Relaxed structures: LaYO3

Biaxial strain was applied to LaYO3 in the (10-10) plane. Positive strain is tensile. Indices refer to the conventional cell of the ordered crystal (P-3m1). The atoms and the rest of the lattice relaxed, so that the only stress is the imposed one.

LaYO3 (P-3m1), -0.5% biaxial strain in the (10-10) plane, relaxed in PBEsol:
{"group": "C2/m", "cell": {"a": 6.586, "b": 3.758, "c": 11.772, "beta": 90.35}, "sites": [["La", "4i", 0.1646, 0.5, 0.8647], ["O", "4i", 0.0023, 0, 0.2638], ["O", "4i", 0.1661, 0.5, 0.572], ["O", "4i", 0.1663, 0.5, 0.0747], ["Y", "4i", 0.1645, 0.5, 0.3822]]}

LaYO3 (P-3m1), +0.5% biaxial strain in the (10-10) plane, relaxed in PBEsol:
{"group": "C2/m", "cell": {"a": 6.501, "b": 3.796, "c": 11.89, "beta": 90.35}, "sites": [["La", "4i", 0.1687, 0.5, 0.135], ["O", "4i", 0.0022, 0, 0.2638], ["O", "4i", 0.1671, 0.5, 0.9256], ["O", "4i", 0.1673, 0.5, 0.4286], ["Y", "4i", 0.1688, 0.5, 0.6174]]}

LaYO3 (P-3m1), +1% biaxial strain in the (10-10) plane, relaxed in PBEsol:
{"group": "C2/m", "cell": {"a": 6.464, "b": 3.815, "c": 11.95, "beta": 90.7}, "sites": [["La", "4i", 0.1707, 0.5, 0.1348], ["O", "4i", 0.0041, 0, 0.2637], ["O", "4i", 0.1675, 0.5, 0.9257], ["O", "4i", 0.1679, 0.5, 0.4289], ["Y", "4i", 0.1708, 0.5, 0.6172]]}

LaYO3 (P-3m1), +1% biaxial strain in the (10-10) plane, other dimensions held, relaxed in PBEsol:
{"group": "C2/m", "cell": {"a": 6.542, "b": 3.815, "c": 11.949, "beta": 90.0}, "sites": [["La", "4i", 0.1681, 0.5, 0.8654], ["O", "4i", 0.002, 0, 0.7363], ["O", "4i", 0.1669, 0.5, 0.0747], ["O", "4i", 0.1673, 0.5, 0.5712], ["Y", "4i", 0.1679, 0.5, 0.383]]}
